Relaxed structures: In2GaAlAs4

In In2GaAlAs4, every As atom was replaced by N, P or Sb. Each began in the structure of In2GaAlAs4, and the atoms and the lattice relaxed within its symmetry.

In2GaAlAs4 (R3m), relaxed in r2SCAN:
{"group": "R3m", "cell": {"a": 4.163, "c": 40.9}, "sites": [["Al", "3a", 0, 0, 0.2499], ["As", "3a", 0, 0, 0.0648], ["As", "3a", 0, 0, 0.3097], ["As", "3a", 0, 0, 0.5651], ["As", "3a", 0, 0, 0.8099], ["Ga", "3a", 0, 0, 0.7501], ["In", "3a", 0, 0, 0.0003], ["In", "3a", 0, 0, 0.5004]]}

In2GaAlAs4 (R3m), relaxed in HSE06:
{"group": "R3m", "cell": {"a": 4.167, "c": 40.931}, "sites": [["Al", "3a", 0, 0, 0.2499], ["As", "3a", 0, 0, 0.0647], ["As", "3a", 0, 0, 0.3097], ["As", "3a", 0, 0, 0.565], ["As", "3a", 0, 0, 0.81], ["Ga", "3a", 0, 0, 0.7501], ["In", "3a", 0, 0, 0.0002], ["In", "3a", 0, 0, 0.5004]]}

In2GaAlAs4 (R3m), relaxed in PBE0+SOC:
{"group": "R3m", "cell": {"a": 4.162, "c": 40.896}, "sites": [["Al", "3a", 0, 0, 0.2499], ["As", "3a", 0, 0, 0.0647], ["As", "3a", 0, 0, 0.3098], ["As", "3a", 0, 0, 0.565], ["As", "3a", 0, 0, 0.81], ["Ga", "3a", 0, 0, 0.7501], ["In", "3a", 0, 0, 0.0002], ["In", "3a", 0, 0, 0.5004]]}

In2GaAlN4 (R3m), relaxed in r2SCAN:
{"group": "R3m", "cell": {"a": 3.327, "c": 32.998}, "sites": [["Al", "3a", 0, 0, 0.2506], ["Ga", "3a", 0, 0, 0.7504], ["In", "3a", 0, 0, 0.5012], ["In", "3a", 0, 0, 0.9997], ["N", "3a", 0, 0, 0.0654], ["N", "3a", 0, 0, 0.3069], ["N", "3a", 0, 0, 0.5673], ["N", "3a", 0, 0, 0.8085]]}

In2GaAlN4 (R3m), relaxed in PBEsol:
{"group": "R3m", "cell": {"a": 3.325, "c": 32.939}, "sites": [["Al", "3a", 0, 0, 0.2505], ["Ga", "3a", 0, 0, 0.7504], ["In", "3a", 0, 0, 0.5012], ["In", "3a", 0, 0, 0.9997], ["N", "3a", 0, 0, 0.0654], ["N", "3a", 0, 0, 0.307], ["N", "3a", 0, 0, 0.5673], ["N", "3a", 0, 0, 0.8086]]}

In2GaAlN4 (R3m), relaxed in HSE06:
{"group": "R3m", "cell": {"a": 3.324, "c": 32.892}, "sites": [["Al", "3a", 0, 0, 0.7493], ["Ga", "3a", 0, 0, 0.2496], ["In", "3a", 0, 0, 0.0005], ["In", "3a", 0, 0, 0.4989], ["N", "3a", 0, 0, 0.1912], ["N", "3a", 0, 0, 0.4328], ["N", "3a", 0, 0, 0.6929], ["N", "3a", 0, 0, 0.9348]]}

In2GaAlN4 (R3m), relaxed in PBE0+SOC:
{"group": "R3m", "cell": {"a": 3.323, "c": 32.88}, "sites": [["Al", "3a", 0, 0, 0.2507], ["Ga", "3a", 0, 0, 0.7504], ["In", "3a", 0, 0, 0.5011], ["In", "3a", 0, 0, 0.9995], ["N", "3a", 0, 0, 0.0652], ["N", "3a", 0, 0, 0.3071], ["N", "3a", 0, 0, 0.5672], ["N", "3a", 0, 0, 0.8088]]}

In2GaAlP4 (R3m), relaxed in r2SCAN:
{"group": "R3m", "cell": {"a": 4.017, "c": 39.499}, "sites": [["Al", "3a", 0, 0, 0.7501], ["Ga", "3a", 0, 0, 0.2499], ["In", "3a", 0, 0, 0.4997], ["In", "3a", 0, 0, 0.9997], ["P", "3a", 0, 0, 0.1903], ["P", "3a", 0, 0, 0.4349], ["P", "3a", 0, 0, 0.6904], ["P", "3a", 0, 0, 0.935]]}

In2GaAlP4 (R3m), relaxed in PBEsol:
{"group": "R3m", "cell": {"a": 4.005, "c": 39.335}, "sites": [["Al", "3a", 0, 0, 0.2498], ["Ga", "3a", 0, 0, 0.75], ["In", "3a", 0, 0, 0.0004], ["In", "3a", 0, 0, 0.5003], ["P", "3a", 0, 0, 0.065], ["P", "3a", 0, 0, 0.3097], ["P", "3a", 0, 0, 0.5651], ["P", "3a", 0, 0, 0.8097]]}

In2GaAlP4 (R3m), relaxed in HSE06:
{"group": "R3m", "cell": {"a": 4.018, "c": 39.489}, "sites": [["Al", "3a", 0, 0, 0.2499], ["Ga", "3a", 0, 0, 0.7501], ["In", "3a", 0, 0, 0.0002], ["In", "3a", 0, 0, 0.5004], ["P", "3a", 0, 0, 0.0648], ["P", "3a", 0, 0, 0.3096], ["P", "3a", 0, 0, 0.5651], ["P", "3a", 0, 0, 0.8099]]}

In2GaAlP4 (R3m), relaxed in PBE0+SOC:
{"group": "R3m", "cell": {"a": 4.014, "c": 39.454}, "sites": [["Al", "3a", 0, 0, 0.7501], ["Ga", "3a", 0, 0, 0.2499], ["In", "3a", 0, 0, 0.4997], ["In", "3a", 0, 0, 0.9998], ["P", "3a", 0, 0, 0.1901], ["P", "3a", 0, 0, 0.4349], ["P", "3a", 0, 0, 0.6904], ["P", "3a", 0, 0, 0.9352]]}

In2GaAlSb4 (R3m), relaxed in r2SCAN:
{"group": "R3m", "cell": {"a": 4.495, "c": 44.064}, "sites": [["Al", "3a", 0, 0, 0.2498], ["Ga", "3a", 0, 0, 0.75], ["In", "3a", 0, 0, 0.0004], ["In", "3a", 0, 0, 0.5001], ["Sb", "3a", 0, 0, 0.0647], ["Sb", "3a", 0, 0, 0.3103], ["Sb", "3a", 0, 0, 0.5645], ["Sb", "3a", 0, 0, 0.8102]]}

In2GaAlSb4 (R3m), relaxed in HSE06:
{"group": "R3m", "cell": {"a": 4.488, "c": 44.08}, "sites": [["Al", "3a", 0, 0, 0.7502], ["Ga", "3a", 0, 0, 0.25], ["In", "3a", 0, 0, 0.4998], ["In", "3a", 0, 0, 0.9997], ["Sb", "3a", 0, 0, 0.1897], ["Sb", "3a", 0, 0, 0.4355], ["Sb", "3a", 0, 0, 0.6897], ["Sb", "3a", 0, 0, 0.9355]]}

In2GaAlSb4 (R3m), relaxed in PBE0+SOC:
{"group": "R3m", "cell": {"a": 4.482, "c": 44.049}, "sites": [["Al", "3a", 0, 0, 0.7501], ["Ga", "3a", 0, 0, 0.25], ["In", "3a", 0, 0, 0.4998], ["In", "3a", 0, 0, 0.9996], ["Sb", "3a", 0, 0, 0.1897], ["Sb", "3a", 0, 0, 0.4356], ["Sb", "3a", 0, 0, 0.6897], ["Sb", "3a", 0, 0, 0.9355]]}

In2GaAlP4 (R3m), held on the lattice of In2GaAlAs4, relaxed in r2SCAN:
{"group": "R3m", "cell": {"a": 4.163, "c": 40.901}, "sites": [["Al", "3a", 0, 0, 0.2503], ["Ga", "3a", 0, 0, 0.7504], ["In", "3a", 0, 0, 0.5], ["In", "3a", 0, 0, 0.9999], ["P", "3a", 0, 0, 0.0647], ["P", "3a", 0, 0, 0.3097], ["P", "3a", 0, 0, 0.565], ["P", "3a", 0, 0, 0.81]]}

In2GaAlP4 (R3m), held on the lattice of In2GaAlAs4, relaxed in PBEsol:
{"group": "R3m", "cell": {"a": 4.155, "c": 40.772}, "sites": [["Al", "3a", 0, 0, 0.7498], ["Ga", "3a", 0, 0, 0.2496], ["In", "3a", 0, 0, 0], ["In", "3a", 0, 0, 0.5], ["P", "3a", 0, 0, 0.19], ["P", "3a", 0, 0, 0.4351], ["P", "3a", 0, 0, 0.6902], ["P", "3a", 0, 0, 0.9353]]}

In2GaAlP4 (R3m), held on the lattice of In2GaAlAs4, relaxed in HSE06:
{"group": "R3m", "cell": {"a": 4.167, "c": 40.932}, "sites": [["Al", "3a", 0, 0, 0.2503], ["Ga", "3a", 0, 0, 0.7504], ["In", "3a", 0, 0, 0.5], ["In", "3a", 0, 0, 0.9998], ["P", "3a", 0, 0, 0.0646], ["P", "3a", 0, 0, 0.3098], ["P", "3a", 0, 0, 0.565], ["P", "3a", 0, 0, 0.8101]]}

In2GaAlP4 (R3m), held on the lattice of In2GaAlAs4, relaxed in PBE0+SOC:
{"group": "R3m", "cell": {"a": 4.162, "c": 40.897}, "sites": [["Al", "3a", 0, 0, 0.7497], ["Ga", "3a", 0, 0, 0.2496], ["In", "3a", 0, 0, 0.0002], ["In", "3a", 0, 0, 0.5], ["P", "3a", 0, 0, 0.1899], ["P", "3a", 0, 0, 0.4351], ["P", "3a", 0, 0, 0.6902], ["P", "3a", 0, 0, 0.9354]]}
